Relaxed structures: IrPd2Zn5

One point defect at a time was put into IrPd2Zn5: Ir vacancy; Pd-on-Ir antisite; C interstitial. The perfect cell has 32 atoms. Its lattice was held, and the atoms relaxed.

A neutral Ir vacancy in IrPd2Zn5 (I4/mmm), 32-atom cell, relaxed in r2SCAN:
{"group": "C2/m", "cell": {"a": 11.04, "b": 11.04, "c": 7.761, "beta": 110.83}, "sites": [["Ir", "2b", 0, 0.5, 0], ["Ir", "4e", 0.25, 0.25, 0], ["Pd", "4i", 0.1205, 0, 0.4825], ["Pd", "4i", 0.1237, 0.5, 0.4947], ["Pd", "8j", 0.125, 0.2499, 0.4997], ["Zn", "4g", 0, 0.2551, 0], ["Zn", "4i", 0.2446, 0.5, 0.999], ["Zn", "8j", 0.061, 0.3752, 0.7452], ["Zn", "8j", 0.0648, 0.1253, 0.7469], ["Zn", "8j", 0.1897, 0.1266, 0.2523], ["Zn", "8j", 0.1899, 0.3768, 0.2554]]}

A neutral Pd-on-Ir antisite in IrPd2Zn5 (I4/mmm), 32-atom cell, relaxed in r2SCAN:
{"group": "C2/m", "cell": {"a": 11.04, "b": 11.04, "c": 7.761, "beta": 110.83}, "sites": [["Ir", "2b", 0, 0.5, 0], ["Ir", "4e", 0.25, 0.25, 0], ["Pd", "2a", 0, 0, 0], ["Pd", "4i", 0.122, 0, 0.4874], ["Pd", "4i", 0.123, 0.5, 0.4925], ["Pd", "8j", 0.1258, 0.2501, 0.5034], ["Zn", "4g", 0, 0.253, 0], ["Zn", "4i", 0.2469, 0.5, 0.9997], ["Zn", "8j", 0.0616, 0.3753, 0.7461], ["Zn", "8j", 0.0636, 0.1258, 0.7449], ["Zn", "8j", 0.1891, 0.3758, 0.2543], ["Zn", "8j", 0.1905, 0.1263, 0.2546]]}

A neutral C interstitial in IrPd2Zn5 (I4/mmm), 32-atom cell, relaxed in r2SCAN:
{"group": "P-1", "cell": {"a": 7.761, "b": 7.807, "c": 7.807, "alpha": 90.0, "beta": 104.57, "gamma": 104.57}, "sites": [["C", "1c", 0, 0.5, 0], ["Ir", "2i", 0.0025, 0.2519, 0.9999], ["Ir", "2i", 0.0026, 0.2434, 0.5013], ["Pd", "2i", 0.4918, 0.3716, 0.6205], ["Pd", "2i", 0.4947, 0.3692, 0.1265], ["Pd", "2i", 0.4967, 0.8755, 0.6235], ["Pd", "2i", 0.4992, 0.8791, 0.1256], ["Zn", "2i", 0.0016, 0.0009, 0.752], ["Zn", "2i", 0.0023, 0.4999, 0.7215], ["Zn", "2i", 0.2524, 0.0613, 0.5615], ["Zn", "2i", 0.2536, 0.0613, 0.0647], ["Zn", "2i", 0.2536, 0.8146, 0.81], ["Zn", "2i", 0.2542, 0.3119, 0.316], ["Zn", "2i", 0.2555, 0.8153, 0.317], ["Zn", "2i", 0.2584, 0.313, 0.8122], ["Zn", "2i", 0.2587, 0.5662, 0.5625], ["Zn", "2i", 0.2847, 0.573, 0.0725]]}
